Relaxed structures: Pb4SeS3

In Pb4SeS3, every Pb atom was replaced by Ge, Cd or Sn. Each began in the structure of Pb4SeS3, and the atoms and the lattice relaxed within its symmetry.

Cd4SeS3 (Pm-3m), relaxed in PBEsol (GPAW):
{"group": "Pm-3m", "cell": {"a": 5.452}, "sites": [["Cd", "1b", 0.5, 0.5, 0.5], ["Cd", "3d", 0, 0, 0.5], ["S", "3c", 0, 0.5, 0.5], ["Se", "1a", 0, 0, 0]]}

Sn4SeS3 (Pm-3m), held on the lattice of Pb4SeS3, relaxed in PBEsol (GPAW):
{"group": "Pm-3m", "cell": {"a": 5.95}, "sites": [["S", "3c", 0, 0.5, 0.5], ["Se", "1a", 0, 0, 0], ["Sn", "1b", 0.5, 0.5, 0.5], ["Sn", "3d", 0, 0, 0.5]]}
